Relaxed structures: Li2CdGeSe2Te2

The Li and Ge atoms of Li2CdGeSe2Te2 were arranged in different patterns on the sites that they share. All patterns used one cell of 16 atoms with 6 of these sites, and the atoms and the lattice relaxed.

Li2CdGeSe2Te2 (C2), relaxed in r2SCAN (VASP) (doubtful):
{"group": "C2", "cell": {"a": 8.771, "b": 11.658, "c": 6.145, "beta": 134.17}, "sites": [["Cd", "2a", 0, 0.2354, 0], ["Ge", "2b", 0, 0.9943, 0.5], ["Li", "2a", 0, 0.7175, 0], ["Li", "2b", 0, 0.5096, 0.5], ["Se", "4c", 0.2282, 0.1097, 0.5071], ["Te", "4c", 0.2286, 0.8703, 0.9854]]}

Li2CdGeSe2Te2 (C2), relaxed in PBEsol (GPAW):
{"group": "C2", "cell": {"a": 8.725, "b": 11.501, "c": 6.082, "beta": 133.84}, "sites": [["Cd", "2a", 0, 0.2373, 0], ["Ge", "2b", 0, 0.9928, 0.5], ["Li", "2a", 0, 0.7147, 0], ["Li", "2b", 0, 0.5123, 0.5], ["Se", "4c", 0.2266, 0.1109, 0.5023], ["Te", "4c", 0.2298, 0.869, 0.9899]]}

Li2CdGeSe2Te2 (Aem2), relaxed in PBEsol (GPAW):
{"group": "Aem2", "cell": {"a": 8.653, "b": 8.5, "c": 11.935}, "sites": [["Cd", "4c", 0.2635, 0.25, 0.9819], ["Ge", "4a", 0, 0, 0.2271], ["Li", "4b", 0.5, 0, 0.2771], ["Li", "4c", 0.2301, 0.25, 0.4679], ["Se", "4c", 0.0074, 0.25, 0.8466], ["Se", "4c", 0.4811, 0.25, 0.3783], ["Te", "8d", 0.2544, 0.0144, 0.619]]}

Li2CdGeSe2Te2 (Ama2), relaxed in PBEsol (GPAW):
{"group": "Ama2", "cell": {"a": 8.301, "b": 8.68, "c": 12.214}, "sites": [["Cd", "4b", 0.25, 0.1895, 0.9888], ["Ge", "4a", 0, 0, 0.7434], ["Li", "4a", 0, 0, 0.2685], ["Li", "4b", 0.25, 0.2773, 0.47], ["Se", "8c", 0.0011, 0.2261, 0.8539], ["Te", "4b", 0.25, 0.4648, 0.6361], ["Te", "4b", 0.25, 0.4936, 0.1023]]}
